Relaxed structures: ZrSnSSe3

Biaxial strain was applied to ZrSnSSe3 in the (100) plane. Positive strain is tensile. Indices refer to the conventional cell of the ordered crystal (Cm). The atoms and the rest of the lattice relaxed, so that the only stress is the imposed one.

ZrSnSSe3 (Cm), relaxed in r2SCAN+D3(BJ) (our DFT code):
{"group": "Cm", "cell": {"a": 13.925, "b": 3.761, "c": 6.594, "beta": 117.62}, "sites": [["S", "2a", 0.385, 0, 0.0442], ["Se", "2a", 0.1248, 0, 0.4712], ["Se", "2a", 0.1277, 0.5, 0.9498], ["Se", "2a", 0.3683, 0.5, 0.5453], ["Sn", "2a", 0.0079, 0, 0.0118], ["Zr", "2a", 0.4864, 0, 0.4777]]}

ZrSnSSe3 (Cm), relaxed in rVV10 (our DFT code):
{"group": "Cm", "cell": {"a": 13.831, "b": 3.822, "c": 6.75, "beta": 118.54}, "sites": [["S", "2a", 0.3823, 0, 0.0462], ["Se", "2a", 0.1278, 0, 0.4806], ["Se", "2a", 0.1329, 0.5, 0.9432], ["Se", "2a", 0.3628, 0.5, 0.5391], ["Sn", "2a", 0.0123, 0, 0.0178], ["Zr", "2a", 0.4818, 0, 0.4731]]}

ZrSnSSe3 (Cm), relaxed in r2SCAN+D3(BJ)-ATM (our DFT code):
{"group": "Cm", "cell": {"a": 14.005, "b": 3.762, "c": 6.604, "beta": 117.41}, "sites": [["S", "2a", 0.3859, 0, 0.0454], ["Se", "2a", 0.124, 0, 0.4699], ["Se", "2a", 0.1266, 0.5, 0.9485], ["Se", "2a", 0.3691, 0.5, 0.5462], ["Sn", "2a", 0.0079, 0, 0.0121], ["Zr", "2a", 0.4864, 0, 0.4779]]}

ZrSnSSe3 (Cm), relaxed in HSE06+D3(BJ) (our DFT code):
{"group": "Cm", "cell": {"a": 13.492, "b": 3.718, "c": 6.488, "beta": 118.15}, "sites": [["S", "2a", 0.3803, 0, 0.0369], ["Se", "2a", 0.1294, 0, 0.4775], ["Se", "2a", 0.1324, 0.5, 0.9557], ["Se", "2a", 0.3635, 0.5, 0.541], ["Sn", "2a", 0.0083, 0, 0.0121], ["Zr", "2a", 0.4861, 0, 0.4768]]}

ZrSnSSe3 (Cm), relaxed in rev-vdW-DF2 (CP2K):
{"group": "Cm", "cell": {"a": 13.828, "b": 3.794, "c": 6.696, "beta": 118.48}, "sites": [["S", "2a", 0.3819, 0, 0.0481], ["Se", "2a", 0.1275, 0, 0.4818], ["Se", "2a", 0.1331, 0.5, 0.9424], ["Se", "2a", 0.363, 0.5, 0.5369], ["Sn", "2a", 0.0118, 0, 0.0161], ["Zr", "2a", 0.4828, 0, 0.4747]]}

ZrSnSSe3 (Cm), -0.8% biaxial strain in the (100) plane, relaxed in r2SCAN+D3(BJ) (our DFT code):
{"group": "Cm", "cell": {"a": 13.976, "b": 3.731, "c": 6.541, "beta": 117.32}, "sites": [["S", "2a", 0.3847, 0, 0.0439], ["Se", "2a", 0.1252, 0, 0.4714], ["Se", "2a", 0.1279, 0.5, 0.9502], ["Se", "2a", 0.3678, 0.5, 0.5444], ["Sn", "2a", 0.0075, 0, 0.0111], ["Zr", "2a", 0.487, 0, 0.479]]}

ZrSnSSe3 (Cm), -0.8% biaxial strain in the (100) plane, relaxed in rVV10 (our DFT code):
{"group": "Cm", "cell": {"a": 13.928, "b": 3.791, "c": 6.696, "beta": 118.3}, "sites": [["S", "2a", 0.3826, 0, 0.0449], ["Se", "2a", 0.1277, 0, 0.4814], ["Se", "2a", 0.1329, 0.5, 0.9433], ["Se", "2a", 0.3626, 0.5, 0.539], ["Sn", "2a", 0.0124, 0, 0.0179], ["Zr", "2a", 0.4817, 0, 0.4735]]}

ZrSnSSe3 (Cm), -0.8% biaxial strain in the (100) plane, relaxed in r2SCAN+D3(BJ)-ATM (our DFT code):
{"group": "Cm", "cell": {"a": 14.077, "b": 3.732, "c": 6.551, "beta": 117.15}, "sites": [["S", "2a", 0.3857, 0, 0.0449], ["Se", "2a", 0.1243, 0, 0.4702], ["Se", "2a", 0.1267, 0.5, 0.9491], ["Se", "2a", 0.3689, 0.5, 0.5453], ["Sn", "2a", 0.0075, 0, 0.0114], ["Zr", "2a", 0.487, 0, 0.479]]}

ZrSnSSe3 (Cm), -0.8% biaxial strain in the (100) plane, relaxed in HSE06+D3(BJ) (our DFT code):
{"group": "Cm", "cell": {"a": 13.521, "b": 3.688, "c": 6.437, "beta": 117.85}, "sites": [["S", "2a", 0.3798, 0, 0.0367], ["Se", "2a", 0.13, 0, 0.4777], ["Se", "2a", 0.1327, 0.5, 0.9565], ["Se", "2a", 0.3628, 0.5, 0.5395], ["Sn", "2a", 0.0077, 0, 0.0111], ["Zr", "2a", 0.4869, 0, 0.4785]]}

ZrSnSSe3 (Cm), -0.8% biaxial strain in the (100) plane, relaxed in rev-vdW-DF2 (CP2K):
{"group": "Cm", "cell": {"a": 13.914, "b": 3.764, "c": 6.642, "beta": 118.17}, "sites": [["S", "2a", 0.3821, 0, 0.0472], ["Se", "2a", 0.1274, 0, 0.4822], ["Se", "2a", 0.1331, 0.5, 0.9424], ["Se", "2a", 0.3628, 0.5, 0.537], ["Sn", "2a", 0.0118, 0, 0.0161], ["Zr", "2a", 0.4828, 0, 0.4752]]}

ZrSnSSe3 (Cm), +0.8% biaxial strain in the (100) plane, relaxed in r2SCAN+D3(BJ) (our DFT code):
{"group": "Cm", "cell": {"a": 13.867, "b": 3.792, "c": 6.647, "beta": 117.96}, "sites": [["S", "2a", 0.3851, 0, 0.0446], ["Se", "2a", 0.1245, 0, 0.4709], ["Se", "2a", 0.1276, 0.5, 0.9498], ["Se", "2a", 0.3687, 0.5, 0.5459], ["Sn", "2a", 0.0083, 0, 0.0123], ["Zr", "2a", 0.4858, 0, 0.4766]]}

ZrSnSSe3 (Cm), +0.8% biaxial strain in the (100) plane, relaxed in rVV10 (our DFT code):
{"group": "Cm", "cell": {"a": 13.745, "b": 3.853, "c": 6.804, "beta": 118.87}, "sites": [["S", "2a", 0.382, 0, 0.0471], ["Se", "2a", 0.1278, 0, 0.4803], ["Se", "2a", 0.133, 0.5, 0.9435], ["Se", "2a", 0.3631, 0.5, 0.5389], ["Sn", "2a", 0.0122, 0, 0.0175], ["Zr", "2a", 0.4819, 0, 0.4726]]}

ZrSnSSe3 (Cm), +0.8% biaxial strain in the (100) plane, relaxed in r2SCAN+D3(BJ)-ATM (our DFT code):
{"group": "Cm", "cell": {"a": 13.931, "b": 3.792, "c": 6.657, "beta": 117.71}, "sites": [["S", "2a", 0.386, 0, 0.046], ["Se", "2a", 0.1238, 0, 0.4694], ["Se", "2a", 0.1266, 0.5, 0.9485], ["Se", "2a", 0.3694, 0.5, 0.5467], ["Sn", "2a", 0.0082, 0, 0.0124], ["Zr", "2a", 0.486, 0, 0.477]]}

ZrSnSSe3 (Cm), +0.8% biaxial strain in the (100) plane, relaxed in HSE06+D3(BJ) (our DFT code):
{"group": "Cm", "cell": {"a": 13.46, "b": 3.747, "c": 6.541, "beta": 118.5}, "sites": [["S", "2a", 0.3808, 0, 0.0373], ["Se", "2a", 0.1289, 0, 0.4771], ["Se", "2a", 0.1321, 0.5, 0.9553], ["Se", "2a", 0.364, 0.5, 0.542], ["Sn", "2a", 0.0089, 0, 0.0129], ["Zr", "2a", 0.4853, 0, 0.4754]]}

ZrSnSSe3 (Cm), +0.8% biaxial strain in the (100) plane, relaxed in rev-vdW-DF2 (CP2K):
{"group": "Cm", "cell": {"a": 13.749, "b": 3.825, "c": 6.749, "beta": 118.82}, "sites": [["S", "2a", 0.3816, 0, 0.049], ["Se", "2a", 0.1275, 0, 0.4816], ["Se", "2a", 0.1331, 0.5, 0.9425], ["Se", "2a", 0.3632, 0.5, 0.5367], ["Sn", "2a", 0.0118, 0, 0.0161], ["Zr", "2a", 0.4828, 0, 0.4741]]}

ZrSnSSe3 (Cm), +1.6% biaxial strain in the (100) plane, relaxed in r2SCAN+D3(BJ) (our DFT code):
{"group": "Cm", "cell": {"a": 13.813, "b": 3.822, "c": 6.699, "beta": 118.33}, "sites": [["S", "2a", 0.3853, 0, 0.0452], ["Se", "2a", 0.1241, 0, 0.4706], ["Se", "2a", 0.1275, 0.5, 0.9497], ["Se", "2a", 0.3691, 0.5, 0.5463], ["Sn", "2a", 0.0086, 0, 0.0127], ["Zr", "2a", 0.4854, 0, 0.4756]]}

ZrSnSSe3 (Cm), +1.6% biaxial strain in the (100) plane, relaxed in rVV10 (our DFT code):
{"group": "Cm", "cell": {"a": 13.67, "b": 3.883, "c": 6.858, "beta": 119.21}, "sites": [["S", "2a", 0.3818, 0, 0.048], ["Se", "2a", 0.1278, 0, 0.48], ["Se", "2a", 0.133, 0.5, 0.9437], ["Se", "2a", 0.3634, 0.5, 0.5388], ["Sn", "2a", 0.0121, 0, 0.0174], ["Zr", "2a", 0.482, 0, 0.4721]]}

ZrSnSSe3 (Cm), +1.6% biaxial strain in the (100) plane, relaxed in r2SCAN+D3(BJ)-ATM (our DFT code):
{"group": "Cm", "cell": {"a": 13.862, "b": 3.822, "c": 6.709, "beta": 118.04}, "sites": [["S", "2a", 0.3861, 0, 0.0465], ["Se", "2a", 0.1235, 0, 0.469], ["Se", "2a", 0.1265, 0.5, 0.9485], ["Se", "2a", 0.3698, 0.5, 0.5473], ["Sn", "2a", 0.0085, 0, 0.0128], ["Zr", "2a", 0.4856, 0, 0.4759]]}

ZrSnSSe3 (Cm), +1.6% biaxial strain in the (100) plane, relaxed in HSE06+D3(BJ) (our DFT code):
{"group": "Cm", "cell": {"a": 13.427, "b": 3.777, "c": 6.593, "beta": 118.84}, "sites": [["S", "2a", 0.3812, 0, 0.0377], ["Se", "2a", 0.1284, 0, 0.4767], ["Se", "2a", 0.1318, 0.5, 0.9549], ["Se", "2a", 0.3646, 0.5, 0.543], ["Sn", "2a", 0.0094, 0, 0.0136], ["Zr", "2a", 0.4846, 0, 0.474]]}

ZrSnSSe3 (Cm), +1.6% biaxial strain in the (100) plane, relaxed in rev-vdW-DF2 (CP2K):
{"group": "Cm", "cell": {"a": 13.674, "b": 3.855, "c": 6.802, "beta": 119.2}, "sites": [["S", "2a", 0.3814, 0, 0.0498], ["Se", "2a", 0.1275, 0, 0.4815], ["Se", "2a", 0.1331, 0.5, 0.9426], ["Se", "2a", 0.3634, 0.5, 0.5364], ["Sn", "2a", 0.0118, 0, 0.016], ["Zr", "2a", 0.4828, 0, 0.4736]]}

ZrSnSSe3 (Cm), +1.6% biaxial strain in the (100) plane, other dimensions held, relaxed in r2SCAN+D3(BJ) (our DFT code):
{"group": "Cm", "cell": {"a": 13.977, "b": 3.822, "c": 6.7, "beta": 118.03}, "sites": [["S", "2a", 0.3868, 0, 0.0462], ["Se", "2a", 0.1227, 0, 0.4693], ["Se", "2a", 0.1258, 0.5, 0.9485], ["Se", "2a", 0.3706, 0.5, 0.5475], ["Sn", "2a", 0.0086, 0, 0.0129], ["Zr", "2a", 0.4854, 0, 0.4755]]}

ZrSnSSe3 (Cm), +1.6% biaxial strain in the (100) plane, other dimensions held, relaxed in rVV10 (our DFT code):
{"group": "Cm", "cell": {"a": 13.881, "b": 3.883, "c": 6.859, "beta": 118.94}, "sites": [["S", "2a", 0.3839, 0, 0.0489], ["Se", "2a", 0.126, 0, 0.4789], ["Se", "2a", 0.1309, 0.5, 0.9422], ["Se", "2a", 0.3651, 0.5, 0.5399], ["Sn", "2a", 0.0125, 0, 0.0184], ["Zr", "2a", 0.4816, 0, 0.4716]]}

ZrSnSSe3 (Cm), +1.6% biaxial strain in the (100) plane, other dimensions held, relaxed in r2SCAN+D3(BJ)-ATM (our DFT code):
{"group": "Cm", "cell": {"a": 14.055, "b": 3.822, "c": 6.71, "beta": 117.77}, "sites": [["S", "2a", 0.3879, 0, 0.0476], ["Se", "2a", 0.1218, 0, 0.4678], ["Se", "2a", 0.1246, 0.5, 0.9471], ["Se", "2a", 0.3715, 0.5, 0.5484], ["Sn", "2a", 0.0086, 0, 0.0132], ["Zr", "2a", 0.4856, 0, 0.4759]]}

ZrSnSSe3 (Cm), +1.6% biaxial strain in the (100) plane, other dimensions held, relaxed in HSE06+D3(BJ) (our DFT code):
{"group": "Cm", "cell": {"a": 13.541, "b": 3.777, "c": 6.593, "beta": 118.55}, "sites": [["S", "2a", 0.3824, 0, 0.0391], ["Se", "2a", 0.1273, 0, 0.4752], ["Se", "2a", 0.1304, 0.5, 0.9539], ["Se", "2a", 0.3658, 0.5, 0.5437], ["Sn", "2a", 0.0092, 0, 0.0137], ["Zr", "2a", 0.4848, 0, 0.4744]]}

ZrSnSSe3 (Cm), +1.6% biaxial strain in the (100) plane, other dimensions held, relaxed in rev-vdW-DF2 (CP2K):
{"group": "Cm", "cell": {"a": 13.878, "b": 3.855, "c": 6.803, "beta": 118.86}, "sites": [["S", "2a", 0.3835, 0, 0.0511], ["Se", "2a", 0.1256, 0, 0.4801], ["Se", "2a", 0.1311, 0.5, 0.9408], ["Se", "2a", 0.3652, 0.5, 0.5379], ["Sn", "2a", 0.0121, 0, 0.0167], ["Zr", "2a", 0.4825, 0, 0.4734]]}
